Relaxed structures: K3AuO

Biaxial strain was applied to K3AuO in the (001) plane. Positive strain is tensile. The atoms and the rest of the lattice relaxed, so that the only stress is the imposed one.

K3AuO (Pm-3m), relaxed in PBEsol (Quantum ESPRESSO):
{"group": "Pm-3m", "cell": {"a": 5.194}, "sites": [["Au", "1a", 0, 0, 0], ["K", "3c", 0, 0.5, 0.5], ["O", "1b", 0.5, 0.5, 0.5]]}

K3AuO (Pm-3m), relaxed in PBEsol+D3 (SIESTA):
{"group": "Pm-3m", "cell": {"a": 5.135}, "sites": [["Au", "1a", 0, 0, 0], ["K", "3c", 0, 0.5, 0.5], ["O", "1b", 0.5, 0.5, 0.5]]}

K3AuO (Pm-3m), -0.5% biaxial strain in the (001) plane, relaxed in r2SCAN (VASP):
{"group": "P4/mmm", "cell": {"a": 5.202, "c": 5.238}, "sites": [["Au", "1a", 0, 0, 0], ["K", "1c", 0.5, 0.5, 0], ["K", "2e", 0, 0.5, 0.5], ["O", "1d", 0.5, 0.5, 0.5]]}

K3AuO (Pm-3m), -0.5% biaxial strain in the (001) plane, relaxed in PBEsol (Quantum ESPRESSO):
{"group": "P4/mmm", "cell": {"a": 5.168, "c": 5.204}, "sites": [["Au", "1a", 0, 0, 0], ["K", "1c", 0.5, 0.5, 0], ["K", "2e", 0, 0.5, 0.5], ["O", "1d", 0.5, 0.5, 0.5]]}

K3AuO (Pm-3m), -0.5% biaxial strain in the (001) plane, relaxed in PBEsol+D3 (SIESTA):
{"group": "P4/mmm", "cell": {"a": 5.109, "c": 5.144}, "sites": [["Au", "1a", 0, 0, 0], ["K", "1c", 0.5, 0.5, 0], ["K", "2e", 0, 0.5, 0.5], ["O", "1d", 0.5, 0.5, 0.5]]}

K3AuO (Pm-3m), -1% biaxial strain in the (001) plane, relaxed in r2SCAN (VASP):
{"group": "P4/mmm", "cell": {"a": 5.176, "c": 5.248}, "sites": [["Au", "1a", 0, 0, 0], ["K", "1c", 0.5, 0.5, 0], ["K", "2e", 0, 0.5, 0.5], ["O", "1d", 0.5, 0.5, 0.5]]}

K3AuO (Pm-3m), -1% biaxial strain in the (001) plane, relaxed in PBEsol (Quantum ESPRESSO):
{"group": "P4/mmm", "cell": {"a": 5.142, "c": 5.213}, "sites": [["Au", "1a", 0, 0, 0], ["K", "1c", 0.5, 0.5, 0], ["K", "2e", 0, 0.5, 0.5], ["O", "1d", 0.5, 0.5, 0.5]]}

K3AuO (Pm-3m), -1% biaxial strain in the (001) plane, relaxed in PBEsol+D3 (SIESTA):
{"group": "P4/mmm", "cell": {"a": 5.084, "c": 5.153}, "sites": [["Au", "1a", 0, 0, 0], ["K", "1c", 0.5, 0.5, 0], ["K", "2e", 0, 0.5, 0.5], ["O", "1d", 0.5, 0.5, 0.5]]}

K3AuO (Pm-3m), -1.5% biaxial strain in the (001) plane, relaxed in r2SCAN (VASP):
{"group": "P4/mmm", "cell": {"a": 5.15, "c": 5.258}, "sites": [["Au", "1a", 0, 0, 0], ["K", "1c", 0.5, 0.5, 0], ["K", "2e", 0, 0.5, 0.5], ["O", "1d", 0.5, 0.5, 0.5]]}

K3AuO (Pm-3m), -1.5% biaxial strain in the (001) plane, relaxed in PBEsol (Quantum ESPRESSO):
{"group": "P4/mmm", "cell": {"a": 5.116, "c": 5.224}, "sites": [["Au", "1a", 0, 0, 0], ["K", "1c", 0.5, 0.5, 0], ["K", "2e", 0, 0.5, 0.5], ["O", "1d", 0.5, 0.5, 0.5]]}

K3AuO (Pm-3m), -1.5% biaxial strain in the (001) plane, relaxed in PBEsol+D3 (SIESTA):
{"group": "P4/mmm", "cell": {"a": 5.058, "c": 5.162}, "sites": [["Au", "1a", 0, 0, 0], ["K", "1c", 0.5, 0.5, 0], ["K", "2e", 0, 0.5, 0.5], ["O", "1d", 0.5, 0.5, 0.5]]}

K3AuO (Pm-3m), -1.5% biaxial strain in the (001) plane, other dimensions held, relaxed in r2SCAN (VASP):
{"group": "P4/mmm", "cell": {"a": 5.15, "c": 5.229}, "sites": [["Au", "1a", 0, 0, 0], ["K", "1c", 0.5, 0.5, 0], ["K", "2e", 0, 0.5, 0.5], ["O", "1d", 0.5, 0.5, 0.5]]}

K3AuO (Pm-3m), -1.5% biaxial strain in the (001) plane, other dimensions held, relaxed in PBEsol (Quantum ESPRESSO):
{"group": "P4/mmm", "cell": {"a": 5.116, "c": 5.194}, "sites": [["Au", "1a", 0, 0, 0], ["K", "1c", 0.5, 0.5, 0], ["K", "2e", 0, 0.5, 0.5], ["O", "1d", 0.5, 0.5, 0.5]]}

K3AuO (Pm-3m), -1.5% biaxial strain in the (001) plane, other dimensions held, relaxed in PBEsol+D3 (SIESTA):
{"group": "P4/mmm", "cell": {"a": 5.058, "c": 5.135}, "sites": [["Au", "1a", 0, 0, 0], ["K", "1c", 0.5, 0.5, 0], ["K", "2e", 0, 0.5, 0.5], ["O", "1d", 0.5, 0.5, 0.5]]}
